Relaxed structures: Sc4Ru3Co

In Sc4Ru3Co, a fraction x of the Co atoms was replaced by Rh. Every composition used one cell of 16 atoms with 2 of these sites, and the atoms and the lattice relaxed.

Sc4Ru3Co (Fmmm), relaxed in r2SCAN (VASP):
{"group": "Fmmm", "cell": {"a": 6.344, "b": 6.365, "c": 12.714}, "sites": [["Co", "4a", 0, 0, 0], ["Ru", "4b", 0, 0, 0.5], ["Ru", "8i", 0, 0, 0.2486], ["Sc", "16j", 0.25, 0.25, 0.1245]]}

Sc4Ru3Co (Fmmm), relaxed in PBEsol (Quantum ESPRESSO):
{"group": "Fmmm", "cell": {"a": 6.274, "b": 6.3, "c": 12.568}, "sites": [["Co", "4a", 0, 0, 0], ["Ru", "4b", 0, 0, 0.5], ["Ru", "8i", 0, 0, 0.2489], ["Sc", "16j", 0.25, 0.25, 0.1245]]}

Sc8Ru6CoRh (Cmmm), relaxed in PBEsol (Quantum ESPRESSO):
{"group": "Cmmm", "cell": {"a": 6.299, "b": 12.615, "c": 6.326}, "sites": [["Co", "2c", 0, 0.5, 0.5], ["Rh", "2a", 0, 0, 0], ["Ru", "2b", 0, 0.5, 0], ["Ru", "2d", 0, 0, 0.5], ["Ru", "4i", 0, 0.2497, 0], ["Ru", "4j", 0, 0.2502, 0.5], ["Sc", "16r", 0.248, 0.3746, 0.2517]]}

Sc4Ru3Rh (Fmmm), relaxed in r2SCAN (VASP):
{"group": "Fmmm", "cell": {"a": 6.394, "b": 6.416, "c": 12.789}, "sites": [["Rh", "4a", 0, 0, 0], ["Ru", "4b", 0, 0, 0.5], ["Ru", "8i", 0, 0, 0.2502], ["Sc", "16j", 0.25, 0.25, 0.1262]]}

Sc4Ru3Rh (Fmmm), relaxed in PBEsol (Quantum ESPRESSO):
{"group": "Fmmm", "cell": {"a": 6.324, "b": 6.351, "c": 12.657}, "sites": [["Rh", "4a", 0, 0, 0], ["Ru", "4b", 0, 0, 0.5], ["Ru", "8i", 0, 0, 0.2504], ["Sc", "16j", 0.25, 0.25, 0.1262]]}
